Relaxed structures: LaY3O6

Biaxial strain was applied to LaY3O6 in the (0001) plane. Positive strain is tensile. The atoms and the rest of the lattice relaxed, so that the only stress is the imposed one.

LaY3O6 (R3), relaxed in PBEsol (VASP):
{"group": "R3", "cell": {"a": 5.858, "c": 15.016}, "sites": [["La", "3a", 0, 0, 0.1309], ["O", "9b", 0.0388, 0.6741, 0.9201], ["O", "9b", 0.0659, 0.3705, 0.4177], ["Y", "3a", 0, 0, 0.3547], ["Y", "3a", 0, 0, 0.6418], ["Y", "3a", 0, 0, 0.8591]]}

LaY3O6 (R3), -1.2% biaxial strain in the (0001) plane, relaxed in PBEsol (VASP):
{"group": "R3", "cell": {"a": 5.788, "c": 15.226}, "sites": [["La", "3a", 0, 0, 0.8682], ["O", "9b", 0.007, 0.7046, 0.7467], ["O", "9b", 0.0302, 0.2973, 0.2489], ["Y", "3a", 0, 0, 0.1414], ["Y", "3a", 0, 0, 0.3574], ["Y", "3a", 0, 0, 0.6463]]}

LaY3O6 (R3), +1.2% biaxial strain in the (0001) plane, relaxed in PBEsol (VASP):
{"group": "R3", "cell": {"a": 5.928, "c": 14.823}, "sites": [["La", "3a", 0, 0, 0.8699], ["O", "9b", 0.0078, 0.7062, 0.7465], ["O", "9b", 0.0273, 0.2952, 0.249], ["Y", "3a", 0, 0, 0.1405], ["Y", "3a", 0, 0, 0.359], ["Y", "3a", 0, 0, 0.6444]]}

LaY3O6 (R3), +2.4% biaxial strain in the (0001) plane, relaxed in PBEsol (VASP):
{"group": "R3", "cell": {"a": 5.999, "c": 14.648}, "sites": [["La", "3a", 0, 0, 0.8706], ["O", "9b", 0.0081, 0.707, 0.7464], ["O", "9b", 0.0261, 0.2942, 0.249], ["Y", "3a", 0, 0, 0.1401], ["Y", "3a", 0, 0, 0.3597], ["Y", "3a", 0, 0, 0.6435]]}

LaY3O6 (R3), +2.4% biaxial strain in the (0001) plane, other dimensions held, relaxed in PBEsol (VASP):
{"group": "R3", "cell": {"a": 5.999, "c": 15.016}, "sites": [["La", "3a", 0, 0, 0.1316], ["O", "9b", 0.0395, 0.6747, 0.9201], ["O", "9b", 0.0644, 0.3718, 0.4173], ["Y", "3a", 0, 0, 0.3552], ["Y", "3a", 0, 0, 0.6421], ["Y", "3a", 0, 0, 0.8589]]}
